Relaxed structures: CoNiSi4

In CoNiSi4, one Co atom in 4 was replaced by Ru or Pt. All runs used one cell of 24 atoms, in which the atoms and the lattice relaxed.

CoNiSi4 (R-3m), relaxed in revPBE (SIESTA):
{"group": "R-3m", "cell": {"a": 3.832, "c": 18.8}, "sites": [["Co", "3a", 0, 0, 0], ["Ni", "3b", 0, 0, 0.5], ["Si", "6c", 0, 0, 0.1229], ["Si", "6c", 0, 0, 0.3731]]}

Ru substituting for Co in CoNiSi4 (R-3m), 1 in 4, relaxed in revPBE (SIESTA):
{"group": "R-3m", "cell": {"a": 7.738, "c": 18.955}, "sites": [["Co", "9e", 0, 0.5, 0], ["Ni", "3b", 0, 0, 0.5], ["Ni", "9d", 0, 0.5, 0.5], ["Ru", "3a", 0, 0, 0], ["Si", "6c", 0, 0, 0.1273], ["Si", "6c", 0, 0, 0.3735], ["Si", "18h", 0.0002, 0.5001, 0.1231], ["Si", "18h", 0.0102, 0.5051, 0.3742]]}

Pt substituting for Co in CoNiSi4 (R-3m), 1 in 4, relaxed in PBEsol (VASP):
{"group": "R-3m", "cell": {"a": 7.631, "c": 18.699}, "sites": [["Co", "9e", 0, 0.5, 0], ["Ni", "3b", 0, 0, 0.5], ["Ni", "9d", 0, 0.5, 0.5], ["Pt", "3a", 0, 0, 0], ["Si", "6c", 0, 0, 0.1298], ["Si", "6c", 0, 0, 0.3743], ["Si", "18h", 0.0028, 0.5014, 0.1231], ["Si", "18h", 0.0167, 0.5084, 0.3751]]}

Pt substituting for Co in CoNiSi4 (R-3m), 1 in 4, relaxed in revPBE (SIESTA):
{"group": "R-3m", "cell": {"a": 7.762, "c": 19.001}, "sites": [["Co", "9e", 0, 0.5, 0], ["Ni", "3b", 0, 0, 0.5], ["Ni", "9d", 0, 0.5, 0.5], ["Pt", "3a", 0, 0, 0], ["Si", "6c", 0, 0, 0.1297], ["Si", "6c", 0, 0, 0.3742], ["Si", "18h", 0.0025, 0.5012, 0.1231], ["Si", "18h", 0.0167, 0.5083, 0.375]]}
